Relaxed structures: CrFeCo4Al2

In CrFeCo4Al2, every Fe atom was replaced by Ni or Ru. Each began in the structure of CrFeCo4Al2, and the atoms and the lattice relaxed within its symmetry.

CrFeCo4Al2 (R-3m), spin-polarized, relaxed in r2SCAN:
{"group": "R-3m", "cell": {"a": 4.005, "c": 19.6}, "sites": [["Al", "6c", 0, 0, 0.2512], ["Co", "6c", 0, 0, 0.1257], ["Co", "6c", 0, 0, 0.3753], ["Cr", "3a", 0, 0, 0], ["Fe", "3b", 0, 0, 0.5]]}

CrFeCo4Al2 (R-3m), spin-polarized, relaxed in HSE06:
{"group": "R-3m", "cell": {"a": 4.057, "c": 19.963}, "sites": [["Al", "6c", 0, 0, 0.2556], ["Co", "6c", 0, 0, 0.1255], ["Co", "6c", 0, 0, 0.3773], ["Cr", "3a", 0, 0, 0], ["Fe", "3b", 0, 0, 0.5]]}

CrNiCo4Al2 (R-3m), spin-polarized, relaxed in HSE06 (doubtful):
{"group": "R-3m", "cell": {"a": 4.18, "c": 20.064}, "sites": [["Al", "6c", 0, 0, 0.2597], ["Co", "6c", 0, 0, 0.1306], ["Co", "6c", 0, 0, 0.3815], ["Cr", "3a", 0, 0, 0], ["Ni", "3b", 0, 0, 0.5]]}

CrRuCo4Al2 (R-3m), spin-polarized, relaxed in PBEsol:
{"group": "R-3m", "cell": {"a": 4.035, "c": 19.817}, "sites": [["Al", "6c", 0, 0, 0.2511], ["Co", "6c", 0, 0, 0.1236], ["Co", "6c", 0, 0, 0.374], ["Cr", "3a", 0, 0, 0], ["Ru", "3b", 0, 0, 0.5]]}
